Magnetic moments of Ni5MoO8 (C2/m)

The starting structure is that of VMn5O8 (P-1), with Mn replaced by Ni, and V replaced by Mo.

VASP relaxed the atoms and the lattice in PBE+U, with PBE PAW potentials (O, Ni_pv, Mo_pv), a 520 eV cutoff, Gaussian smearing of 0.05 eV, U = 6.2 eV on Ni d, U = 4.38 eV on Mo d and 5×4×4 k-points along the computed cell's own vectors. r2SCAN was run once at that geometry, with no U, from the same starting spins. The spins are collinear and spin–orbit coupling is left out, so no moment has an orbital part. An atom's moment is the part within a sphere round it, so the atoms' moments needn't add up to the cell's. In a test, such moments on V to Ni lay typically 0.2 to 0.4 μB from measured ordered moments. In a test, a search of spin orders like the one below ended with antiparallel spins for three in four known antiferromagnets, and with parallel ones for seven in eight ferromagnets.

Computing times, on virtual CPUs of a shared Intel Xeon server
Method | k-points | Work | Runs | Total CPU time
PBE+U (VASP) | 5×4×4 | 1 cell of 28 atoms, relaxed | 7 | 13 h
r2SCAN (VASP) | 5×4×4 | 1 cell of 28 atoms, fixed geometry | 1 | 3.1 h
A total includes any relaxation, mostly from another method's geometry, and further runs for band edges, spin states, other properties or references, whose cells and meshes can differ.

The PBE+U formation energy is against the pure elements, each relaxed by the same method but with no U on Ni or Mo. It includes the fitted corrections of Wang et al. (2021) that the Materials Project uses: −0.687 eV for each O, −2.541 eV for each Ni and −3.202 eV for each Mo. In a test on known compounds, such values lay typically 0.05 eV per atom from measured enthalpies, and over 0.18 in one case of ten. It doesn't show whether the crystal is stable against other compounds.

The crystal is monoclinic, C2/m (No. 12), with a = 19.477 Å, b = 6.057 Å, c = 5.194 Å, β = 99.6°. These and the sites are of the conventional cell, and the computed one has 28 atoms.

Element | Site | Position | Spin moment in PBE+U (μB) | Spin moment in r2SCAN (μB)
O | 8j | 0.3146, 0.2580, 0.3840 | 0.01 | 0.02
O | 8j | 0.4380, 0.2353, 0.1231 | 0.04 | 0.06
O | 4i | 0.5666, 0, 0.3817 | 0.02 | 0.02
O | 4i | 0.0607, 0, 0.3515 | 0.05 | 0.08
O | 4i | 0.1847, 0, 0.0968 | 0.01 | 0.02
O | 4i | 0.6908, 0, 0.1307 | 0.01 | 0.02
Ni | 4i | 0.3786, 0, 0.2511 | −1.73 | −1.56
Ni | 4h | 0, 0.2399, 1/2 | −1.75 | −1.59
Ni | 8j | 0.1203, 0.2447, 0.2376 | 1.75 | 1.59
Ni | 2a | 0, 0, 0 | 1.75 | 1.59
Ni | 2b | 0, 1/2, 0 | 1.74 | 1.61
Mo | 4i | 0.7861, 0, 0.2085 | 0.04 | 0.03

Net spin moment of the 28-atom cell: PBE+U gives 4.00 μB, r2SCAN gives 4.00 μB
Formation energy: PBE+U gives −1.421 eV/atom
Volume: PBE+U gives 10.79 Å³ per atom

In PBE+U the state given has antiparallel spins that don't cancel, and a gap at the computed k-points. Its spins started with sizes of 3 μB on Ni. The crystal was first relaxed from a start with parallel spins, and two other patterns of signs were then tried at that geometry. The lower lay 48 meV per atom of Ni below the first state, so it was relaxed in its turn and is the one given. The first had parallel spins, with a net moment of 20.00 μB for this cell. An order that wasn't tried may lie lower. The relaxation kept the symmetry of the atoms and their starting spins. Any distortions of under 0.02 Å were then averaged out. The crystal started in the space group P-1 and ended in C2/m. That change may belong to this one state at 0 K, and need not be seen in a sample.